Relaxed structures: Ta

Films of Ta with (001) faces were cut to different thicknesses. Each has the bulk's composition, and bare surfaces. The in-plane lattice was held at the bulk's, and all atoms relaxed.

The (001) surface of Ta (Im-3m), 4.9 Å film, relaxed in r2SCAN:
3
Lattice="3.305 0 0 0 3.305 0 0 0 16.2811" pbc="T T F"
Ta 1.652 1.652 6.714
Ta 0 0 8.141
Ta 1.652 1.652 9.567

The (001) surface of Ta (Im-3m), 4.9 Å film, relaxed in r2SCAN+SOC:
3
Lattice="3.3045 0 0 0 3.3045 0 0 0 16.2811" pbc="T T F"
Ta 1.652 1.652 6.711
Ta 0 0 8.141
Ta 1.652 1.652 9.57

The (001) surface of Ta (Im-3m), 8.2 Å film, relaxed in r2SCAN:
5
Lattice="3.305 0 0 0 3.305 0 0 0 19.5621" pbc="T T F"
Ta 1.652 1.652 6.681
Ta 0 0 8.109
Ta 1.652 1.652 9.781
Ta 0 0 11.453
Ta 1.652 1.652 12.881

The (001) surface of Ta (Im-3m), 8.2 Å film, relaxed in r2SCAN+SOC:
5
Lattice="3.3045 0 0 0 3.3045 0 0 0 19.5621" pbc="T T F"
Ta 1.652 1.652 6.677
Ta 0 0 8.11
Ta 1.652 1.652 9.781
Ta 0 0 11.452
Ta 1.652 1.652 12.885

The (001) surface of Ta (Im-3m), 11.5 Å film, relaxed in r2SCAN:
7
Lattice="3.305 0 0 0 3.305 0 0 0 22.8432" pbc="T T F"
Ta 1.652 1.652 6.624
Ta 0 0 8.071
Ta 1.652 1.652 9.724
Ta 0 0 11.422
Ta 1.652 1.652 13.119
Ta 0 0 14.772
Ta 1.652 1.652 16.22

The (001) surface of Ta (Im-3m), 11.5 Å film, relaxed in r2SCAN+SOC:
7
Lattice="3.3045 0 0 0 3.3045 0 0 0 22.8432" pbc="T T F"
Ta 1.652 1.652 6.624
Ta 0 0 8.076
Ta 1.652 1.652 9.725
Ta 0 0 11.422
Ta 1.652 1.652 13.118
Ta 0 0 14.768
Ta 1.652 1.652 16.219

The (001) surface of Ta (Im-3m), 14.8 Å film, relaxed in r2SCAN:
9
Lattice="3.305 0 0 0 3.305 0 0 0 26.1242" pbc="T T F"
Ta 1.652 1.652 6.641
Ta 0 0 8.079
Ta 1.652 1.652 9.723
Ta 0 0 11.424
Ta 1.652 1.652 13.062
Ta 0 0 14.7
Ta 1.652 1.652 16.401
Ta 0 0 18.045
Ta 1.652 1.652 19.483

The (001) surface of Ta (Im-3m), 14.8 Å film, relaxed in r2SCAN+SOC:
9
Lattice="3.3045 0 0 0 3.3045 0 0 0 26.1242" pbc="T T F"
Ta 1.652 1.652 6.64
Ta 0 0 8.081
Ta 1.652 1.652 9.722
Ta 0 0 11.424
Ta 1.652 1.652 13.062
Ta 0 0 14.7
Ta 1.652 1.652 16.402
Ta 0 0 18.044
Ta 1.652 1.652 19.484
